Relaxed structures: CaTl

The amount of Hf in CaTl was varied, by putting it in place of one Ca atom in cells of 64, 32 and 16 atoms. In each cell the atoms and the lattice relaxed.

CaTl (Pm-3m), relaxed in r2SCAN+D3(BJ) (our DFT code):
{"group": "Pm-3m", "cell": {"a": 3.826}, "sites": [["Ca", "1a", 0, 0, 0], ["Tl", "1b", 0.5, 0.5, 0.5]]}

Hf substituting for Ca in CaTl (Pm-3m), 3.12% Hf, relaxed in r2SCAN (our DFT code):
{"group": "Im-3m", "cell": {"a": 15.386}, "sites": [["Ca", "6b", 0, 0, 0.5], ["Ca", "8c", 0.25, 0.25, 0.25], ["Ca", "12d", 0, 0.25, 0.5], ["Ca", "12e", 0, 0, 0.2554], ["Ca", "24h", 0, 0.2478, 0.2478], ["Hf", "2a", 0, 0, 0], ["Tl", "16f", 0.1178, 0.1178, 0.1178], ["Tl", "48k", 0.1225, 0.3732, 0.3732]]}

Hf substituting for Ca in CaTl (Pm-3m), 3.12% Hf, relaxed in PBE (our DFT code):
{"group": "Im-3m", "cell": {"a": 15.56}, "sites": [["Ca", "6b", 0, 0, 0.5], ["Ca", "8c", 0.25, 0.25, 0.25], ["Ca", "12d", 0, 0.25, 0.5], ["Ca", "12e", 0, 0, 0.2531], ["Ca", "24h", 0, 0.2486, 0.2486], ["Hf", "2a", 0, 0, 0], ["Tl", "16f", 0.1186, 0.1186, 0.1186], ["Tl", "48k", 0.1235, 0.3741, 0.3741]]}

Hf substituting for Ca in CaTl (Pm-3m), 3.12% Hf, relaxed in r2SCAN+D3(BJ) (our DFT code):
{"group": "Im-3m", "cell": {"a": 15.258}, "sites": [["Ca", "6b", 0, 0, 0.5], ["Ca", "8c", 0.25, 0.25, 0.25], ["Ca", "12d", 0, 0.25, 0.5], ["Ca", "12e", 0, 0, 0.2551], ["Ca", "24h", 0, 0.2479, 0.2479], ["Hf", "2a", 0, 0, 0], ["Tl", "16f", 0.1184, 0.1184, 0.1184], ["Tl", "48k", 0.1228, 0.3733, 0.3733]]}

Hf substituting for Ca in CaTl (Pm-3m), 6.25% Hf, relaxed in r2SCAN (our DFT code):
{"group": "Fm-3m", "cell": {"a": 15.342}, "sites": [["Ca", "4b", 0, 0, 0.5], ["Ca", "8c", 0.25, 0.25, 0.25], ["Ca", "24d", 0, 0.25, 0.25], ["Ca", "24e", 0, 0, 0.2513], ["Hf", "4a", 0, 0, 0], ["Tl", "32f", 0.1197, 0.1197, 0.1197], ["Tl", "32f", 0.124, 0.124, 0.376]]}

Hf substituting for Ca in CaTl (Pm-3m), 6.25% Hf, relaxed in PBE (our DFT code):
{"group": "Fm-3m", "cell": {"a": 15.513}, "sites": [["Ca", "4b", 0, 0, 0.5], ["Ca", "8c", 0.25, 0.25, 0.25], ["Ca", "24d", 0, 0.25, 0.25], ["Ca", "24e", 0, 0, 0.251], ["Hf", "4a", 0, 0, 0], ["Tl", "32f", 0.1199, 0.1199, 0.1199], ["Tl", "32f", 0.1241, 0.1241, 0.3759]]}

Hf substituting for Ca in CaTl (Pm-3m), 6.25% Hf, relaxed in r2SCAN+D3(BJ) (our DFT code):
{"group": "Fm-3m", "cell": {"a": 15.214}, "sites": [["Ca", "4b", 0, 0, 0.5], ["Ca", "8c", 0.25, 0.25, 0.25], ["Ca", "24d", 0, 0.25, 0.25], ["Ca", "24e", 0, 0, 0.2512], ["Hf", "4a", 0, 0, 0], ["Tl", "32f", 0.1202, 0.1202, 0.1202], ["Tl", "32f", 0.1242, 0.1242, 0.3758]]}

Hf substituting for Ca in CaTl (Pm-3m), 12.5% Hf, relaxed in r2SCAN (our DFT code):
{"group": "Pm-3m", "cell": {"a": 7.631}, "sites": [["Ca", "1b", 0.5, 0.5, 0.5], ["Ca", "3c", 0, 0.5, 0.5], ["Ca", "3d", 0, 0, 0.5], ["Hf", "1a", 0, 0, 0], ["Tl", "8g", 0.2384, 0.2384, 0.2384]]}

Hf substituting for Ca in CaTl (Pm-3m), 12.5% Hf, relaxed in PBE (our DFT code):
{"group": "Pm-3m", "cell": {"a": 7.711}, "sites": [["Ca", "1b", 0.5, 0.5, 0.5], ["Ca", "3c", 0, 0.5, 0.5], ["Ca", "3d", 0, 0, 0.5], ["Hf", "1a", 0, 0, 0], ["Tl", "8g", 0.239, 0.239, 0.239]]}

Hf substituting for Ca in CaTl (Pm-3m), 12.5% Hf, relaxed in PBEsol (GPAW):
{"group": "Pm-3m", "cell": {"a": 7.558}, "sites": [["Ca", "1b", 0.5, 0.5, 0.5], ["Ca", "3c", 0, 0.5, 0.5], ["Ca", "3d", 0, 0, 0.5], ["Hf", "1a", 0, 0, 0], ["Tl", "8g", 0.2386, 0.2386, 0.2386]]}

Hf substituting for Ca in CaTl (Pm-3m), 12.5% Hf, relaxed in r2SCAN+D3(BJ) (our DFT code):
{"group": "Pm-3m", "cell": {"a": 7.571}, "sites": [["Ca", "1b", 0.5, 0.5, 0.5], ["Ca", "3c", 0, 0.5, 0.5], ["Ca", "3d", 0, 0, 0.5], ["Hf", "1a", 0, 0, 0], ["Tl", "8g", 0.2393, 0.2393, 0.2393]]}
